Relaxed structures: KAlTe2

In strained KAlTe2, one Al atom in 8 was replaced by Si or Ge. All runs used one cell of 32 atoms, in which the atoms and the lattice normal to the strained plane relaxed.

KAlTe2 (I4/mcm), under -2% of biaxial strain in the (001) plane, relaxed in PBEsol (GPAW):
{"group": "I4/mcm", "cell": {"a": 8.335, "c": 6.928}, "sites": [["Al", "4b", 0, 0.5, 0.25], ["K", "4a", 0, 0, 0.25], ["Te", "8h", 0.17, 0.33, 0.5]]}

Si substituting for Al in KAlTe2 (I4/mcm), under -2% of biaxial strain in the (001) plane, 1 in 8, relaxed in PBEsol (GPAW):
{"group": "I-4m2", "cell": {"a": 11.787, "c": 13.86}, "sites": [["Al", "2a", 0, 0, 0], ["Al", "2c", 0, 0.5, 0.25], ["Al", "2d", 0, 0.5, 0.75], ["Al", "4e", 0, 0, 0.2489], ["Al", "4f", 0, 0.5, 0.5006], ["K", "8g", 0.2497, 0.2497, 0], ["K", "8h", 0.2491, 0.2509, 0.25], ["Si", "2b", 0, 0, 0.5], ["Te", "8i", 0, 0.1703, 0.1248], ["Te", "8i", 0, 0.1705, 0.6261], ["Te", "8i", 0, 0.3292, 0.8737], ["Te", "8i", 0, 0.3297, 0.3753]]}

Ge substituting for Al in KAlTe2 (I4/mcm), under -2% of biaxial strain in the (001) plane, 1 in 8, relaxed in PBEsol (GPAW):
{"group": "I-4m2", "cell": {"a": 11.787, "c": 13.905}, "sites": [["Al", "2a", 0, 0, 0], ["Al", "2c", 0, 0.5, 0.25], ["Al", "2d", 0, 0.5, 0.75], ["Al", "4e", 0, 0, 0.2472], ["Al", "4f", 0, 0.5, 0.5006], ["Ge", "2b", 0, 0, 0.5], ["K", "8g", 0.2492, 0.2492, 0.5], ["K", "8h", 0.2484, 0.2516, 0.25], ["Te", "8i", 0, 0.1707, 0.1237], ["Te", "8i", 0, 0.1734, 0.6315], ["Te", "8i", 0, 0.3296, 0.8739], ["Te", "8i", 0, 0.3301, 0.3754]]}
